Ni9GaAl2 (P4/mmm)

The starting structure is that of Ni3Al (Pm-3m), with 1/3 of the Al replaced by Ga in one ordered arrangement.

Method
VASP relaxed the cell in LDA, with PBE PAW potentials (Al, Ni, Ga_d), a 450 eV cutoff, Gaussian smearing of 0.1 eV. A copy was also relaxed with the machine-learned potential SevenNet-l3i5.

Computing times, on virtual CPUs of a shared server
Method | k-points | One run
LDA (VASP) | 9×9×3 | 2.9 min on 4 CPUs
SevenNet-l3i5 | n/a | under 1 s on 1 CPU
One run is the wall time to compute the 12-atom cell from scratch, at fixed geometry with those k-points, plus any analysis of its bands, orbitals and charges, which differs between methods.

The density of states is a broadened average over interpolated bands, and can be 20% or more from the value at the Fermi level itself. The orbitals' densities at the program's own Fermi level add up to more than the LDA density of states. Two such values in three are over 10% too low, and some by half. The spins were started parallel, and another order may lie lower. The k-mesh alone can make changes of about 3% in the density of states, so its trend here is hardly resolved.

Structure
data_Ni9GaAl2
_symmetry_space_group_name_H-M 'P4/mmm'
_symmetry_Int_Tables_number 123
_cell_length_a 3.486
_cell_length_b 3.486
_cell_length_c 10.465
_cell_angle_alpha 90
_cell_angle_beta 90
_cell_angle_gamma 90
loop_
_atom_site_label
_atom_site_fract_x
_atom_site_fract_y
_atom_site_fract_z
Al1 0 0 0.1667
Ni1 0 0.5 0
Ni2 0.5 0.5 0.1664
Ni3 0 0.5 0.333
Ni4 0.5 0.5 0.5
Ga1 0 0 0.5

Properties
Property | Method and value
Formation energy (eV/atom) | LDA gives −0.429, SevenNet-l3i5 gives −0.409
Spin moment per atom (μB) | LDA gives 0.08
Volume per atom (Å³) | LDA gives 10.60, SevenNet-l3i5 gives 11.32
Bulk modulus (GPa) | SevenNet-l3i5 gives 192
Density of states within 0.4 eV of E_F (states/eV per atom) | LDA gives 0.90

It has no band gap in LDA, and the states at the Fermi level are mainly Ni d.

Stability
At 0 K, SevenNet-l3i5 finds no imaginary vibration in a supercell of 48 atoms.